Relaxed structures: ScGaAl2N4

Biaxial strain was applied to ScGaAl2N4 in the (0001) plane. Positive strain is tensile. Indices refer to the conventional cell of the ordered crystal (P3m1). The atoms and the rest of the lattice relaxed, so that the only stress is the imposed one.

ScGaAl2N4 (P3m1), -0.5% biaxial strain in the (0001) plane, relaxed in PBEsol (VASP):
{"group": "P3m1", "cell": {"a": 3.2, "c": 10.406}, "sites": [["Al", "1a", 0, 0, 0.253], ["Al", "1c", "2/3", "1/3", 0.4881], ["Ga", "1c", "2/3", "1/3", 0.01], ["N", "1a", 0, 0, 0.0697], ["N", "1a", 0, 0, 0.5426], ["N", "1c", "2/3", "1/3", 0.3054], ["N", "1c", "2/3", "1/3", 0.8229], ["Sc", "1a", 0, 0, 0.7484]]}

ScGaAl2N4 (P3m1), -1% biaxial strain in the (0001) plane, relaxed in PBEsol (VASP):
{"group": "P3m1", "cell": {"a": 3.184, "c": 10.443}, "sites": [["Al", "1a", 0, 0, 0.2526], ["Al", "1c", "2/3", "1/3", 0.4877], ["Ga", "1c", "2/3", "1/3", 0.0097], ["N", "1a", 0, 0, 0.0701], ["N", "1a", 0, 0, 0.5428], ["N", "1c", "2/3", "1/3", 0.3057], ["N", "1c", "2/3", "1/3", 0.8235], ["Sc", "1a", 0, 0, 0.7478]]}

ScGaAl2N4 (P3m1), -1.5% biaxial strain in the (0001) plane, relaxed in PBEsol (VASP):
{"group": "P3m1", "cell": {"a": 3.167, "c": 10.479}, "sites": [["Al", "1a", 0, 0, 0.2523], ["Al", "1c", "2/3", "1/3", 0.4873], ["Ga", "1c", "2/3", "1/3", 0.0095], ["N", "1a", 0, 0, 0.0706], ["N", "1a", 0, 0, 0.543], ["N", "1c", "2/3", "1/3", 0.306], ["N", "1c", "2/3", "1/3", 0.8241], ["Sc", "1a", 0, 0, 0.7472]]}

ScGaAl2N4 (P3m1), -1.5% biaxial strain in the (0001) plane, other dimensions held, relaxed in PBEsol (VASP):
{"group": "P3m1", "cell": {"a": 3.167, "c": 10.365}, "sites": [["Al", "1a", 0, 0, 0.2529], ["Al", "1c", "2/3", "1/3", 0.4878], ["Ga", "1c", "2/3", "1/3", 0.0099], ["N", "1a", 0, 0, 0.0701], ["N", "1a", 0, 0, 0.5426], ["N", "1c", "2/3", "1/3", 0.3056], ["N", "1c", "2/3", "1/3", 0.8235], ["Sc", "1a", 0, 0, 0.7476]]}
